Ru2Sn3Pb (Fmm2)

Ru2Sn3Pb was built from RhSn2 (I4/mcm) by replacing 25% of the Sn by Pb in an ordered pattern, then replacing Rh by Ru.

We optimised the atoms and lattice with plane-wave r2SCAN in our DFT code, keeping the symmetry. For comparison we relaxed it with the hybrid HSE06 (our DFT code) and PBEsol (our DFT code).

Computing times, on virtual CPUs of a shared AMD EPYC server
Method | k-points | One run
r2SCAN (our DFT code) | 8×8×8 | 2 min on 1 CPU
PBEsol (our DFT code) | 8×8×8 | 79 s on 1 CPU
rMS-RPBEl (VASP) | 8×8×8 | not given
r2SCAN+rVV10 (our DFT code) | 8×8×8 | 84 s on 1 CPU
HSE06 (our DFT code) | 7×7×7 | 1.7 min on 6 CPUs
HSE12 (our DFT code) | 7×7×7 | 91 s on 6 CPUs
One run is the wall time to compute the 6-atom cell from scratch, at fixed geometry with those k-points, plus any analysis of its bands, orbitals and charges, which differs between methods.

HSE06 tends to make a metal's bands too wide and its moments too large, so a GGA is often nearer to measurement. The density of states is a broadened average over interpolated bands, and can be 20% or more from the value at the Fermi level itself.

Formation energy (eV/atom): r2SCAN gives −0.001, HSE06 gives −0.087, PBEsol gives −0.070
Volume per atom (Å³): r2SCAN gives 20.13, HSE06 gives 19.77, PBEsol gives 19.75
Bulk modulus (GPa): r2SCAN gives 123, HSE06 gives 130, PBEsol gives 127
Density of states at E_F (states/eV per atom): r2SCAN gives 0.67, HSE06 gives 0.49, PBEsol gives 0.73
Shear modulus (GPa): r2SCAN gives 61, HSE06 gives 66, PBEsol gives 63
Debye temperature from elasticity (K): r2SCAN gives 295, HSE06 gives 305, PBEsol gives 297

It has no band gap in r2SCAN, and the states at the Fermi level are mainly Ru d. It has none in HSE06 or HSE12 either.

At 0 K, PBEsol finds no imaginary vibration at the zone centre.

data_Ru2Sn3Pb
_symmetry_space_group_name_H-M 'Fmm2'
_symmetry_Int_Tables_number 42
_cell_length_a 5.816
_cell_length_b 9.188
_cell_length_c 9.039
_cell_angle_alpha 90
_cell_angle_beta 90
_cell_angle_gamma 90
loop_
_atom_site_label
_atom_site_fract_x
_atom_site_fract_y
_atom_site_fract_z
Ru1 0.25 0.25 0.2456
Pb1 0 0 0.3413
Sn1 0 0 0.6708
Sn2 0 0.3367 0.4984